Relaxed structures: Ca3Zn2Ga

Biaxial strain was applied to Ca3Zn2Ga in the (100) plane. Positive strain is tensile. The atoms and the rest of the lattice relaxed, so that the only stress is the imposed one.

Ca3Zn2Ga (P4/mmm), relaxed in rev-vdW-DF2 (VASP):
{"group": "P4/mmm", "cell": {"a": 3.608, "c": 11.065}, "sites": [["Ca", "1a", 0, 0, 0], ["Ca", "2g", 0, 0, 0.3328], ["Ga", "1d", 0.5, 0.5, 0.5], ["Zn", "2h", 0.5, 0.5, 0.1682]]}

Ca3Zn2Ga (P4/mmm), relaxed in MS-B86bl (VASP):
{"group": "P4/mmm", "cell": {"a": 3.667, "c": 11.337}, "sites": [["Ca", "1a", 0, 0, 0], ["Ca", "2g", 0, 0, 0.3342], ["Ga", "1d", 0.5, 0.5, 0.5], ["Zn", "2h", 0.5, 0.5, 0.1716]]}

Ca3Zn2Ga (P4/mmm), relaxed in r2SCAN+SOC (our DFT code):
{"group": "P4/mmm", "cell": {"a": 3.627, "c": 11.093}, "sites": [["Ca", "1a", 0, 0, 0], ["Ca", "2g", 0, 0, 0.3333], ["Ga", "1d", 0.5, 0.5, 0.5], ["Zn", "2h", 0.5, 0.5, 0.1688]]}

Ca3Zn2Ga (P4/mmm), relaxed in HISS (our DFT code):
{"group": "P4/mmm", "cell": {"a": 3.722, "c": 10.981}, "sites": [["Ca", "1a", 0, 0, 0], ["Ca", "2g", 0, 0, 0.3366], ["Ga", "1d", 0.5, 0.5, 0.5], ["Zn", "2h", 0.5, 0.5, 0.1703]]}

Ca3Zn2Ga (P4/mmm), relaxed in HSE06 (our DFT code):
{"group": "P4/mmm", "cell": {"a": 3.718, "c": 10.987}, "sites": [["Ca", "1a", 0, 0, 0], ["Ca", "2g", 0, 0, 0.3363], ["Ga", "1d", 0.5, 0.5, 0.5], ["Zn", "2h", 0.5, 0.5, 0.1698]]}

Ca3Zn2Ga (P4/mmm), relaxed in WC (SIESTA):
{"group": "P4/mmm", "cell": {"a": 3.598, "c": 10.886}, "sites": [["Ca", "1a", 0, 0, 0], ["Ca", "2g", 0, 0, 0.3324], ["Ga", "1d", 0.5, 0.5, 0.5], ["Zn", "2h", 0.5, 0.5, 0.17]]}

Ca3Zn2Ga (P4/mmm), -1% biaxial strain in the (100) plane, relaxed in r2SCAN (our DFT code):
{"group": "Pmmm", "cell": {"a": 3.591, "b": 3.66, "c": 10.987}, "sites": [["Ca", "1a", 0, 0, 0], ["Ca", "2q", 0, 0, 0.3329], ["Ga", "1h", 0.5, 0.5, 0.5], ["Zn", "2t", 0.5, 0.5, 0.1686]]}

Ca3Zn2Ga (P4/mmm), -1% biaxial strain in the (100) plane, relaxed in PBEsol (our DFT code):
{"group": "Pmmm", "cell": {"a": 3.55, "b": 3.618, "c": 10.886}, "sites": [["Ca", "1a", 0, 0, 0], ["Ca", "2q", 0, 0, 0.3325], ["Ga", "1h", 0.5, 0.5, 0.5], ["Zn", "2t", 0.5, 0.5, 0.1686]]}

Ca3Zn2Ga (P4/mmm), -1% biaxial strain in the (100) plane, relaxed in r2SCAN+SOC (our DFT code):
{"group": "Pmmm", "cell": {"a": 3.591, "b": 3.66, "c": 10.983}, "sites": [["Ca", "1a", 0, 0, 0], ["Ca", "2q", 0, 0, 0.333], ["Ga", "1h", 0.5, 0.5, 0.5], ["Zn", "2t", 0.5, 0.5, 0.1689]]}

Ca3Zn2Ga (P4/mmm), -1% biaxial strain in the (100) plane, relaxed in HISS (our DFT code):
{"group": "Pmmm", "cell": {"a": 3.684, "b": 3.756, "c": 10.881}, "sites": [["Ca", "1a", 0, 0, 0], ["Ca", "2q", 0, 0, 0.3364], ["Ga", "1h", 0.5, 0.5, 0.5], ["Zn", "2t", 0.5, 0.5, 0.1713]]}

Ca3Zn2Ga (P4/mmm), -1% biaxial strain in the (100) plane, relaxed in HSE06 (our DFT code):
{"group": "Pmmm", "cell": {"a": 3.68, "b": 3.754, "c": 10.88}, "sites": [["Ca", "1a", 0, 0, 0], ["Ca", "2q", 0, 0, 0.3361], ["Ga", "1h", 0.5, 0.5, 0.5], ["Zn", "2t", 0.5, 0.5, 0.1707]]}

Ca3Zn2Ga (P4/mmm), -1% biaxial strain in the (100) plane, relaxed in WC (SIESTA):
{"group": "Pmmm", "cell": {"a": 3.562, "b": 3.636, "c": 10.78}, "sites": [["Ca", "1a", 0, 0, 0], ["Ca", "2q", 0, 0, 0.3322], ["Ga", "1h", 0.5, 0.5, 0.5], ["Zn", "2t", 0.5, 0.5, 0.1697]]}

Ca3Zn2Ga (P4/mmm), -0.5% biaxial strain in the (100) plane, relaxed in r2SCAN (our DFT code):
{"group": "Pmmm", "cell": {"a": 3.609, "b": 3.643, "c": 11.043}, "sites": [["Ca", "1a", 0, 0, 0], ["Ca", "2q", 0, 0, 0.3331], ["Ga", "1h", 0.5, 0.5, 0.5], ["Zn", "2t", 0.5, 0.5, 0.1685]]}

Ca3Zn2Ga (P4/mmm), -0.5% biaxial strain in the (100) plane, relaxed in PBEsol (our DFT code):
{"group": "Pmmm", "cell": {"a": 3.567, "b": 3.601, "c": 10.941}, "sites": [["Ca", "1a", 0, 0, 0], ["Ca", "2q", 0, 0, 0.3325], ["Ga", "1h", 0.5, 0.5, 0.5], ["Zn", "2t", 0.5, 0.5, 0.1686]]}

Ca3Zn2Ga (P4/mmm), -0.5% biaxial strain in the (100) plane, relaxed in r2SCAN+SOC (our DFT code):
{"group": "Pmmm", "cell": {"a": 3.609, "b": 3.643, "c": 11.038}, "sites": [["Ca", "1a", 0, 0, 0], ["Ca", "2q", 0, 0, 0.3332], ["Ga", "1h", 0.5, 0.5, 0.5], ["Zn", "2t", 0.5, 0.5, 0.1688]]}

Ca3Zn2Ga (P4/mmm), -0.5% biaxial strain in the (100) plane, relaxed in HISS (our DFT code):
{"group": "Pmmm", "cell": {"a": 3.703, "b": 3.738, "c": 10.936}, "sites": [["Ca", "1a", 0, 0, 0], ["Ca", "2q", 0, 0, 0.3365], ["Ga", "1h", 0.5, 0.5, 0.5], ["Zn", "2t", 0.5, 0.5, 0.1707]]}

Ca3Zn2Ga (P4/mmm), -0.5% biaxial strain in the (100) plane, relaxed in HSE06 (our DFT code):
{"group": "Pmmm", "cell": {"a": 3.699, "b": 3.735, "c": 10.935}, "sites": [["Ca", "1a", 0, 0, 0], ["Ca", "2q", 0, 0, 0.3362], ["Ga", "1h", 0.5, 0.5, 0.5], ["Zn", "2t", 0.5, 0.5, 0.1702]]}

Ca3Zn2Ga (P4/mmm), -0.5% biaxial strain in the (100) plane, relaxed in WC (SIESTA):
{"group": "Pmmm", "cell": {"a": 3.58, "b": 3.618, "c": 10.834}, "sites": [["Ca", "1a", 0, 0, 0], ["Ca", "2q", 0, 0, 0.3323], ["Ga", "1h", 0.5, 0.5, 0.5], ["Zn", "2t", 0.5, 0.5, 0.1699]]}

Ca3Zn2Ga (P4/mmm), +0.5% biaxial strain in the (100) plane, relaxed in r2SCAN (our DFT code):
{"group": "Pmmm", "cell": {"a": 3.613, "b": 3.646, "c": 11.154}, "sites": [["Ca", "1a", 0, 0, 0], ["Ca", "2q", 0, 0, 0.3333], ["Ga", "1h", 0.5, 0.5, 0.5], ["Zn", "2t", 0.5, 0.5, 0.1684]]}

Ca3Zn2Ga (P4/mmm), +0.5% biaxial strain in the (100) plane, relaxed in PBEsol (our DFT code):
{"group": "Pmmm", "cell": {"a": 3.57, "b": 3.603, "c": 11.051}, "sites": [["Ca", "1a", 0, 0, 0], ["Ca", "2q", 0, 0, 0.3328], ["Ga", "1h", 0.5, 0.5, 0.5], ["Zn", "2t", 0.5, 0.5, 0.1684]]}

Ca3Zn2Ga (P4/mmm), +0.5% biaxial strain in the (100) plane, relaxed in r2SCAN+SOC (our DFT code):
{"group": "Pmmm", "cell": {"a": 3.613, "b": 3.645, "c": 11.149}, "sites": [["Ca", "1a", 0, 0, 0], ["Ca", "2q", 0, 0, 0.3335], ["Ga", "1h", 0.5, 0.5, 0.5], ["Zn", "2t", 0.5, 0.5, 0.1687]]}

Ca3Zn2Ga (P4/mmm), +0.5% biaxial strain in the (100) plane, relaxed in HISS (our DFT code):
{"group": "Pmmm", "cell": {"a": 3.705, "b": 3.74, "c": 11.045}, "sites": [["Ca", "1a", 0, 0, 0], ["Ca", "2q", 0, 0, 0.3368], ["Ga", "1h", 0.5, 0.5, 0.5], ["Zn", "2t", 0.5, 0.5, 0.1701]]}

Ca3Zn2Ga (P4/mmm), +0.5% biaxial strain in the (100) plane, relaxed in HSE06 (our DFT code):
{"group": "Pmmm", "cell": {"a": 3.702, "b": 3.736, "c": 11.045}, "sites": [["Ca", "1a", 0, 0, 0], ["Ca", "2q", 0, 0, 0.3365], ["Ga", "1h", 0.5, 0.5, 0.5], ["Zn", "2t", 0.5, 0.5, 0.1696]]}

Ca3Zn2Ga (P4/mmm), +0.5% biaxial strain in the (100) plane, relaxed in WC (SIESTA):
{"group": "Pmmm", "cell": {"a": 3.58, "b": 3.615, "c": 10.943}, "sites": [["Ca", "1a", 0, 0, 0], ["Ca", "2q", 0, 0, 0.3324], ["Ga", "1h", 0.5, 0.5, 0.5], ["Zn", "2t", 0.5, 0.5, 0.1698]]}

Ca3Zn2Ga (P4/mmm), +1% biaxial strain in the (100) plane, relaxed in r2SCAN (our DFT code):
{"group": "Pmmm", "cell": {"a": 3.601, "b": 3.664, "c": 11.209}, "sites": [["Ca", "1a", 0, 0, 0], ["Ca", "2q", 0, 0, 0.3334], ["Ga", "1h", 0.5, 0.5, 0.5], ["Zn", "2t", 0.5, 0.5, 0.1683]]}

Ca3Zn2Ga (P4/mmm), +1% biaxial strain in the (100) plane, relaxed in PBEsol (our DFT code):
{"group": "Pmmm", "cell": {"a": 3.557, "b": 3.621, "c": 11.106}, "sites": [["Ca", "1a", 0, 0, 0], ["Ca", "2q", 0, 0, 0.3329], ["Ga", "1h", 0.5, 0.5, 0.5], ["Zn", "2t", 0.5, 0.5, 0.1684]]}

Ca3Zn2Ga (P4/mmm), +1% biaxial strain in the (100) plane, relaxed in rev-vdW-DF2 (VASP):
{"group": "Pmmm", "cell": {"a": 3.581, "b": 3.644, "c": 11.177}, "sites": [["Ca", "1a", 0, 0, 0], ["Ca", "2q", 0, 0, 0.333], ["Ga", "1h", 0.5, 0.5, 0.5], ["Zn", "2t", 0.5, 0.5, 0.1681]]}

Ca3Zn2Ga (P4/mmm), +1% biaxial strain in the (100) plane, relaxed in MS-B86bl (VASP):
{"group": "Pmmm", "cell": {"a": 3.642, "b": 3.704, "c": 11.449}, "sites": [["Ca", "1a", 0, 0, 0], ["Ca", "2q", 0, 0, 0.3332], ["Ga", "1h", 0.5, 0.5, 0.5], ["Zn", "2t", 0.5, 0.5, 0.1657]]}

Ca3Zn2Ga (P4/mmm), +1% biaxial strain in the (100) plane, relaxed in r2SCAN+SOC (our DFT code):
{"group": "Pmmm", "cell": {"a": 3.601, "b": 3.663, "c": 11.205}, "sites": [["Ca", "1a", 0, 0, 0], ["Ca", "2q", 0, 0, 0.3337], ["Ga", "1h", 0.5, 0.5, 0.5], ["Zn", "2t", 0.5, 0.5, 0.1686]]}

Ca3Zn2Ga (P4/mmm), +1% biaxial strain in the (100) plane, relaxed in HISS (our DFT code):
{"group": "Pmmm", "cell": {"a": 3.686, "b": 3.759, "c": 11.1}, "sites": [["Ca", "1a", 0, 0, 0], ["Ca", "2q", 0, 0, 0.3369], ["Ga", "1h", 0.5, 0.5, 0.5], ["Zn", "2t", 0.5, 0.5, 0.17]]}

Ca3Zn2Ga (P4/mmm), +1% biaxial strain in the (100) plane, relaxed in HSE06 (our DFT code):
{"group": "Pmmm", "cell": {"a": 3.683, "b": 3.755, "c": 11.1}, "sites": [["Ca", "1a", 0, 0, 0], ["Ca", "2q", 0, 0, 0.3366], ["Ga", "1h", 0.5, 0.5, 0.5], ["Zn", "2t", 0.5, 0.5, 0.1695]]}

Ca3Zn2Ga (P4/mmm), +1% biaxial strain in the (100) plane, relaxed in WC (SIESTA):
{"group": "Pmmm", "cell": {"a": 3.565, "b": 3.633, "c": 10.998}, "sites": [["Ca", "1a", 0, 0, 0], ["Ca", "2q", 0, 0, 0.3326], ["Ga", "1h", 0.5, 0.5, 0.5], ["Zn", "2t", 0.5, 0.5, 0.17]]}

Ca3Zn2Ga (P4/mmm), +1% biaxial strain in the (100) plane, other dimensions held, relaxed in r2SCAN (our DFT code):
{"group": "Pmmm", "cell": {"a": 3.627, "b": 3.664, "c": 11.209}, "sites": [["Ca", "1a", 0, 0, 0], ["Ca", "2q", 0, 0, 0.3334], ["Ga", "1h", 0.5, 0.5, 0.5], ["Zn", "2t", 0.5, 0.5, 0.1684]]}

Ca3Zn2Ga (P4/mmm), +1% biaxial strain in the (100) plane, other dimensions held, relaxed in PBEsol (our DFT code):
{"group": "Pmmm", "cell": {"a": 3.585, "b": 3.621, "c": 11.106}, "sites": [["Ca", "1a", 0, 0, 0], ["Ca", "2q", 0, 0, 0.3329], ["Ga", "1h", 0.5, 0.5, 0.5], ["Zn", "2t", 0.5, 0.5, 0.1685]]}

Ca3Zn2Ga (P4/mmm), +1% biaxial strain in the (100) plane, other dimensions held, relaxed in r2SCAN+SOC (our DFT code):
{"group": "Pmmm", "cell": {"a": 3.627, "b": 3.663, "c": 11.205}, "sites": [["Ca", "1a", 0, 0, 0], ["Ca", "2q", 0, 0, 0.3337], ["Ga", "1h", 0.5, 0.5, 0.5], ["Zn", "2t", 0.5, 0.5, 0.1687]]}

Ca3Zn2Ga (P4/mmm), +1% biaxial strain in the (100) plane, other dimensions held, relaxed in HISS (our DFT code):
{"group": "Pmmm", "cell": {"a": 3.721, "b": 3.759, "c": 11.1}, "sites": [["Ca", "1a", 0, 0, 0], ["Ca", "2q", 0, 0, 0.337], ["Ga", "1h", 0.5, 0.5, 0.5], ["Zn", "2t", 0.5, 0.5, 0.1701]]}

Ca3Zn2Ga (P4/mmm), +1% biaxial strain in the (100) plane, other dimensions held, relaxed in HSE06 (our DFT code):
{"group": "Pmmm", "cell": {"a": 3.717, "b": 3.755, "c": 11.1}, "sites": [["Ca", "1a", 0, 0, 0], ["Ca", "2q", 0, 0, 0.3367], ["Ga", "1h", 0.5, 0.5, 0.5], ["Zn", "2t", 0.5, 0.5, 0.1696]]}

Ca3Zn2Ga (P4/mmm), +1% biaxial strain in the (100) plane, other dimensions held, relaxed in WC (SIESTA):
{"group": "Pmmm", "cell": {"a": 3.598, "b": 3.633, "c": 10.998}, "sites": [["Ca", "1a", 0, 0, 0], ["Ca", "2q", 0, 0, 0.3325], ["Ga", "1h", 0.5, 0.5, 0.5], ["Zn", "2t", 0.5, 0.5, 0.1701]]}
